Relaxed structures: SiO2

In SiO2, a fraction x of the Si atoms was replaced by Ge. Every composition used one cell of 9 atoms with 3 of these sites, and the atoms and the lattice relaxed.

Si2GeO6 (C2), relaxed in PBE (VASP):
{"group": "C2", "cell": {"a": 8.807, "b": 5.005, "c": 5.575, "beta": 90.68}, "sites": [["Ge", "2a", 0, 0.5292, 0], ["O", "4c", 0.0682, 0.327, 0.768], ["O", "4c", 0.1426, 0.7372, 0.1173], ["O", "4c", 0.2131, 0.9369, 0.5488], ["Si", "4c", 0.2324, 0.2343, 0.663]]}
